Relaxed structures: Sc4SeS4

In Sc4SeS4, every Sc atom was replaced by Y, In or La. Each began in the structure of Sc4SeS4, and the atoms and the lattice relaxed within its symmetry.

Sc4SeS4 (C2/m), relaxed in PBEsol (VASP):
{"group": "C2/m", "cell": {"a": 12.271, "b": 3.666, "c": 9.042, "beta": 120.1}, "sites": [["S", "4i", 0.1017, 0.5, 0.3961], ["S", "4i", 0.2027, 0, 0.8001], ["Sc", "4i", 0.1027, 0.5, 0.8879], ["Sc", "4i", 0.208, 0, 0.3135], ["Se", "2a", 0, 0, 0]]}

Y4SeS4 (C2/m), relaxed in PBEsol (VASP):
{"group": "C2/m", "cell": {"a": 13.02, "b": 3.897, "c": 9.63, "beta": 120.34}, "sites": [["S", "4i", 0.1049, 0.5, 0.3932], ["S", "4i", 0.2011, 0, 0.8008], ["Se", "2a", 0, 0, 0], ["Y", "4i", 0.1009, 0.5, 0.8894], ["Y", "4i", 0.2094, 0, 0.3101]]}

In4SeS4 (C2/m), relaxed in PBEsol (VASP):
{"group": "C2/m", "cell": {"a": 12.999, "b": 3.84, "c": 9.506, "beta": 119.38}, "sites": [["In", "4i", 0.1039, 0.5, 0.8879], ["In", "4i", 0.2034, 0, 0.3148], ["S", "4i", 0.1087, 0.5, 0.397], ["S", "4i", 0.2035, 0, 0.8037], ["Se", "2a", 0, 0, 0]]}

La4SeS4 (C2/m), relaxed in PBEsol (VASP):
{"group": "C2/m", "cell": {"a": 13.878, "b": 4.155, "c": 10.459, "beta": 121.86}, "sites": [["La", "4i", 0.0979, 0.5, 0.8918], ["La", "4i", 0.2182, 0, 0.3071], ["S", "4i", 0.1161, 0.5, 0.383], ["S", "4i", 0.1971, 0, 0.8039], ["Se", "2a", 0, 0, 0]]}

Y4SeS4 (C2/m), held on the lattice of Sc4SeS4, relaxed in r2SCAN (VASP):
{"group": "C2/m", "cell": {"a": 12.448, "b": 3.716, "c": 9.177, "beta": 120.17}, "sites": [["S", "4i", 0.0927, 0.5, 0.4048], ["S", "4i", 0.1986, 0, 0.7875], ["Se", "2a", 0, 0, 0], ["Y", "4i", 0.105, 0.5, 0.8907], ["Y", "4i", 0.2018, 0, 0.3137]]}

Y4SeS4 (C2/m), held on the lattice of Sc4SeS4, relaxed in PBEsol (VASP):
{"group": "C2/m", "cell": {"a": 12.271, "b": 3.666, "c": 9.042, "beta": 120.1}, "sites": [["S", "4i", 0.0894, 0.5, 0.4074], ["S", "4i", 0.1971, 0, 0.7828], ["Se", "2a", 0, 0, 0], ["Y", "4i", 0.1068, 0.5, 0.8924], ["Y", "4i", 0.1997, 0, 0.3149]]}
